ZnTiTa (P4/nmm)

This crystal was derived from MgTiTa (P4/nmm) by replacing Mg by Zn.

How was it computed?
We optimised the atoms and lattice with plane-wave r2SCAN in our DFT code, keeping the symmetry. For comparison we relaxed it with PBEsol (our DFT code).

Computing times, on virtual CPUs of a shared AMD EPYC server
Method | k-points | One run
r2SCAN (our DFT code) | 11×11×4 | 42 s on 1 CPU
PBEsol (our DFT code) | 11×11×4 | 29 s on 1 CPU
TPSS (VASP) | 11×11×4 | not given
HSE06 (our DFT code) | 9×9×3 | 1.7 min on 2 CPUs
HSE12s (our DFT code) | 9×9×3 | 90 s on 2 CPUs
One run is the wall time to compute the 6-atom cell from scratch, at fixed geometry with those k-points, plus any analysis of its bands, orbitals and charges, which differs between methods.

The plasma energy is the unscreened one, from the bands' slopes on the Fermi surface, which was sampled on a fine grid of its own, and not on the k-mesh. It is not the plasmon's energy, which is shifted by transitions between bands. Among metals that have been measured, Drude fits to optical data mostly come within 10% of such values for simple and noble metals. They are up to about 40% lower for transition metals and their compounds, and lower still for strongly correlated ones. The mean over directions is a root mean square, and can be far from the value in any one direction: here the values in the basal plane and along c differ by a factor of up to 2.0. Spin-orbit coupling can matter with Ta: in tests on metals with 5d elements, it lowered the plasma energy by 5% typically and 17% at most. The resistivity is only the part that phonons cause in a perfect, ordered crystal, by the Boltzmann equation with harmonic phonons and no thermal expansion. In tests, half of 74 compounds measured 1.1 to 2 times r2SCAN's value, or 1.2 to 2.1 times PBEsol's, in part from their defects. A quarter measured more, carbides often several times as much, and a few about a third less than was computed. Spin-orbit coupling is left out, and can matter with Ta: in tests with Ta, W, Re, Ir and Pt, leaving it out put the resistivity 4 to 36% low. The mean over directions is the inverse of the mean conductivity, and is near a polycrystal's value.

Where are the atoms?
Tetragonal, P4/nmm (No. 129, origin choice 1), with a = 3.268 Å, c = 9.253 Å
Zn 2c (1/2, 0, 0.076)
Ti 2c (0, 1/2, 0.244)
Ta 2c (1/2, 0, 0.411)

What does the calculation predict?
Property | r2SCAN | PBEsol
Formation energy (eV/atom) | −0.067 | −0.064
Volume per atom (Å³) | 16.47 | 16.09
Resistivity from phonons at 300 K (mean over directions), in μΩ cm | 30.9 | 27.8
Drude plasma energy (mean over directions), in eV | 4.19 | 4.34

It has no band gap in r2SCAN, and the states at the Fermi level are mainly Ti d and Ta d. It has none in HSE06 or HSE12s either.

What is known of its stability?
At 0 K, r2SCAN finds no imaginary vibration in a supercell of 192 atoms.